Computed properties of AuGaS2 (I-42d)

This crystal was derived from AgGaS2 (I-42d) by replacing Ag by Au.

How was it computed?
GPAW relaxed the cell in PBEsol, with GPAW's PBE PAW data sets, plane waves to 550 eV, Gaussian smearing of 0.02 eV. That geometry also served for the hybrid HSE06 (VASP). A copy was also relaxed with the machine-learned potential PET-MAD-S 1.6 and r2SCAN (VASP).

Computing times, on virtual CPUs of a shared Intel Xeon server
Method | k-points | One run
PBEsol (GPAW) | 6×6×6 | 1.9 min on 2 CPUs
r2SCAN (VASP) | 6×6×6 | not given
mTASK (VASP) | 6×6×6 | not given
HSE06 (VASP) | 3×3×3 | not given
PET-MAD-S 1.6 | n/a | under 1 s on 1 CPU
One run is the wall time to compute the 8-atom cell from scratch, at fixed geometry with those k-points, plus any analysis of its bands, orbitals and charges, which differs between methods.

A machine-learned potential finds that this structure, once disturbed, distorts and gains at least 44 meV per atom. The formation energy's elemental references include the S8 molecule.

What does the calculation predict?
Property | Method and value
Band gap (eV) | PBEsol gives 0.00, HSE06 gives 0.88, r2SCAN gives 0.34
Formation energy (eV/atom) | PBEsol gives −0.377, PET-MAD-S 1.6 gives −0.459, r2SCAN gives −0.451
Volume per atom (Å³) | PBEsol gives 21.15, PET-MAD-S 1.6 gives 21.11, r2SCAN gives 21.12
Harmonic-mean electron mass (m_e) | r2SCAN gives 0.077
Harmonic-mean hole mass (m_e) | r2SCAN gives 0.19

It has no band gap in PBEsol.

What is known of its stability?
At 0 K, PET-MAD-S 1.6 finds it unstable, with imaginary vibration at the zone centre (down to 51i cm⁻¹).

Where are the atoms?
The crystal is tetragonal (I-42d). Its primitive cell in extended XYZ format, in Å:
8
Lattice="-2.8072 2.8072 5.3675 2.8072 -2.8072 5.3675 2.8072 2.8072 -5.3675" pbc="T T T"
S 1.404 1.267 4.026
S 4.074 1.404 1.342
S 1.404 1.54 -1.342
S -1.267 1.404 6.709
Ga 2.807 0 2.684
Ga 0 0 5.368
Au 0 2.807 2.684
Au 0 0 0

Ga has 4 S at 2.32 Å; Au has 4 S at 2.48 Å.